Computed properties of Ga7AlSb3As5 (Pm)

This crystal was built from Ga7AlP3As5 (Pm; itself made from GaAs by substitution) by replacing P by Sb.

The geometry is from PBEsol (VASP, 450 eV cutoff) under symmetry constraints. Single-point runs followed with the hybrid HSE06@PBE (GPAW) and r2SCAN (GPAW). Values from the machine-learned potential PET-MAD-S 1.6 follow a separate relaxation.

Computing times, on virtual CPUs of a shared server
Method | k-points | One run
PBEsol (VASP) | 4×7×2 | not given
r2SCAN (GPAW) | 4×7×2 | 6.4 min on 6 CPUs
HSE06@PBE (GPAW) | 2×4×1 | 84 s on 4 CPUs
PET-MAD-S 1.6 | n/a | under 1 s on 1 CPU
One run is the wall time to compute the 16-atom cell from scratch, at fixed geometry with those k-points, plus any analysis of its bands, orbitals and charges, which differs between methods.

The crystal is monoclinic (Pm). Its primitive cell in extended XYZ format, in Å:
16
Lattice="7.1489 0 0.0011 0 4.1282 0 -2.3889 0 13.4584" pbc="T T T"
Al 3.566 2.064 9.932
Sb 4.774 0 5.925
Sb 3.543 2.064 2.496
Sb 3.592 2.064 12.588
Ga 0.104 0 0.08
Ga 4.885 0 3.306
Ga 2.276 0 6.754
Ga -0.034 0 10.1
Ga 1.09 2.064 13.347
Ga 1.108 2.064 3.468
Ga -1.099 2.064 6.839
As 0.061 0 2.56
As 2.327 0 9.227
As -0.024 0 12.566
As 1.166 2.064 5.934
As -1.174 2.064 9.28

Al has 3 As at 2.50 to 2.51 and 1 Sb at 2.66 Å.

Property | Method and value
Band gap (eV) | PBEsol gives 0.08, HSE06@PBE gives 0.81, r2SCAN gives 0.59
Formation energy (eV/atom) | PBEsol gives −0.228, PET-MAD-S 1.6 gives −0.362
Volume per atom (Å³) | PBEsol gives 24.82, PET-MAD-S 1.6 gives 24.99
Bulk modulus (GPa) | PET-MAD-S 1.6 gives 59
Harmonic-mean electron mass (m_e) | r2SCAN gives 0.058
Harmonic-mean hole mass (m_e) | r2SCAN gives 0.11

The PBEsol gap is so narrow that the bands may be crossed or inverted.

At 0 K, PET-MAD-S 1.6 finds no imaginary vibration in a supercell of 32 atoms.